Relaxed structures: GaAlP2

A uniaxial stress strained GaAlP2 along [010]. Positive strain is tensile. Indices refer to the conventional cell of the ordered crystal (Cm). On the cubic axes of the simpler crystal in which Al and Ga aren't told apart, [010] is of the type <110>. The atoms and the rest of the lattice relaxed, so that the only stress is the imposed one.

GaAlP2 (Cm), relaxed in PBE (VASP):
{"group": "Cm", "cell": {"a": 25.522, "b": 3.897, "c": 6.738, "beta": 94.97}, "sites": [["Al", "2a", 0, 0.5, 0.5], ["Al", "2a", 0.125, 0.5, 0.8752], ["Al", "2a", 0.25, 0, 0.7504], ["Al", "2a", 0.375, 0, 0.1249], ["Ga", "2a", 0.125, 0, 0.3748], ["Ga", "2a", 0.25, 0.5, 0.2502], ["Ga", "2a", 0.375, 0.5, 0.625], ["Ga", "2a", 0.5, 0.5, 0.0001], ["P", "2a", 0.0936, 0.5, 0.532], ["P", "2a", 0.0939, 0, 0.0304], ["P", "2a", 0.2187, 0.5, 0.9055], ["P", "2a", 0.2188, 0, 0.4071], ["P", "2a", 0.3436, 0, 0.7818], ["P", "2a", 0.3439, 0.5, 0.2804], ["P", "2a", 0.4686, 0, 0.157], ["P", "2a", 0.4689, 0.5, 0.6554]]}

GaAlP2 (Cm), -0.75% uniaxial strain along [010], relaxed in PBE (VASP):
{"group": "Cm", "cell": {"a": 25.56, "b": 3.868, "c": 6.754, "beta": 95.15}, "sites": [["Al", "2a", 0.125, 0.5, 0.8755], ["Al", "2a", 0.2499, 0.5, 0.25], ["Al", "2a", 0.3749, 0, 0.1251], ["Al", "2a", 0.4999, 0, 0.5003], ["Ga", "2a", 0.1249, 0, 0.3754], ["Ga", "2a", 0.25, 0, 0.7501], ["Ga", "2a", 0.375, 0.5, 0.6256], ["Ga", "2a", 0.5, 0.5, 0.0003], ["P", "2a", 0.0311, 0, 0.3442], ["P", "2a", 0.0315, 0.5, 0.8427], ["P", "2a", 0.1562, 0, 0.7192], ["P", "2a", 0.1565, 0.5, 0.218], ["P", "2a", 0.2813, 0.5, 0.5927], ["P", "2a", 0.2813, 0, 0.0941], ["P", "2a", 0.4062, 0.5, 0.9693], ["P", "2a", 0.4064, 0, 0.4677]]}

GaAlP2 (Cm), -1.5% uniaxial strain along [010], relaxed in PBE (VASP):
{"group": "Cm", "cell": {"a": 25.597, "b": 3.838, "c": 6.769, "beta": 95.32}, "sites": [["Al", "2a", 0.0002, 0.5, 0.4993], ["Al", "2a", 0.1252, 0.5, 0.8745], ["Al", "2a", 0.2501, 0, 0.7497], ["Al", "2a", 0.3751, 0, 0.1242], ["Ga", "2a", 0.0001, 0, 0.9994], ["Ga", "2a", 0.1251, 0, 0.3741], ["Ga", "2a", 0.2501, 0.5, 0.2496], ["Ga", "2a", 0.3752, 0.5, 0.6243], ["P", "2a", 0.0935, 0.5, 0.5325], ["P", "2a", 0.0937, 0, 0.0311], ["P", "2a", 0.2186, 0.5, 0.9063], ["P", "2a", 0.2187, 0, 0.4076], ["P", "2a", 0.3435, 0, 0.7823], ["P", "2a", 0.3437, 0.5, 0.2812], ["P", "2a", 0.4685, 0, 0.1575], ["P", "2a", 0.4688, 0.5, 0.6562]]}

GaAlP2 (Cm), -2.25% uniaxial strain along [010], relaxed in PBE (VASP):
{"group": "Cm", "cell": {"a": 25.635, "b": 3.809, "c": 6.784, "beta": 95.49}, "sites": [["Al", "2a", 0.0002, 0.5, 0.499], ["Al", "2a", 0.1252, 0.5, 0.8742], ["Al", "2a", 0.2502, 0, 0.7493], ["Al", "2a", 0.3752, 0, 0.1239], ["Ga", "2a", 0.0002, 0, 0.9991], ["Ga", "2a", 0.1252, 0, 0.3737], ["Ga", "2a", 0.2502, 0.5, 0.2492], ["Ga", "2a", 0.3752, 0.5, 0.6239], ["P", "2a", 0.0935, 0.5, 0.5328], ["P", "2a", 0.0936, 0, 0.0315], ["P", "2a", 0.2185, 0.5, 0.9067], ["P", "2a", 0.2186, 0, 0.4079], ["P", "2a", 0.3434, 0, 0.7826], ["P", "2a", 0.3437, 0.5, 0.2816], ["P", "2a", 0.4684, 0, 0.1578], ["P", "2a", 0.4687, 0.5, 0.6566]]}

GaAlP2 (Cm), -2.25% uniaxial strain along [010], other dimensions held, relaxed in PBE (VASP):
{"group": "Cm", "cell": {"a": 25.522, "b": 3.809, "c": 6.738, "beta": 94.97}, "sites": [["Al", "2a", 0.0002, 0.5, 0.4989], ["Al", "2a", 0.1253, 0.5, 0.8742], ["Al", "2a", 0.2502, 0, 0.7493], ["Al", "2a", 0.3752, 0, 0.1238], ["Ga", "2a", 0.0002, 0, 0.9991], ["Ga", "2a", 0.1251, 0, 0.3737], ["Ga", "2a", 0.2502, 0.5, 0.2493], ["Ga", "2a", 0.3752, 0.5, 0.6239], ["P", "2a", 0.0935, 0.5, 0.5329], ["P", "2a", 0.0936, 0, 0.0315], ["P", "2a", 0.2185, 0.5, 0.9069], ["P", "2a", 0.2185, 0, 0.4079], ["P", "2a", 0.3434, 0, 0.7826], ["P", "2a", 0.3437, 0.5, 0.2816], ["P", "2a", 0.4684, 0, 0.1579], ["P", "2a", 0.4687, 0.5, 0.6566]]}
